Relaxed structures: YCBr

Sheets with different numbers of (001) layers were taken from layered YCBr, stacked as in the bulk. Indices refer to the conventional cell of the ordered crystal (C2/m). Each sheet stands free in vacuum, and its atoms and in-plane lattice relaxed.

YCBr (C2/m), relaxed in PBE+D3(BJ) (GPAW):
{"group": "C2/m", "cell": {"a": 6.922, "b": 3.741, "c": 9.887, "beta": 99.78}, "sites": [["Br", "4i", 0.2004, 0, 0.6585], ["C", "4i", 0.0887, 0, 0.0388], ["Y", "4i", 0.0883, 0.5, 0.8508]]}

A sheet of YCBr (C2/m), 1 layer, relaxed in PBE+D3(BJ) (GPAW):
6
Lattice="3.9193 -0.0094 0 -1.7818 3.2945 0 0 0 19.6627" pbc="T T F"
Br 1.703 0.921 6.479
Y -0.144 2.051 8.367
C 1.656 3.025 9.45
C 0.481 0.26 10.213
Y 2.282 1.234 11.296
Br 0.434 2.364 13.183

A sheet of YCBr (C2/m), 2 layers, relaxed in PBE+D3(BJ) (GPAW):
12
Lattice="3.9187 -0.0083 0 -1.7807 3.2924 0 0 0 29.4509" pbc="T T F"
Br 1.696 0.918 6.458
Y -0.151 2.046 8.346
C 1.649 3.02 9.428
C 0.474 0.256 10.191
Y 2.274 1.23 11.273
Br 0.424 2.357 13.155
Br 0.254 0.137 16.296
Y 2.323 1.256 18.177
C 0.204 2.238 19.26
C 1.167 2.759 20.023
Y 0.83 0.449 21.105
Br 2.901 1.569 22.993
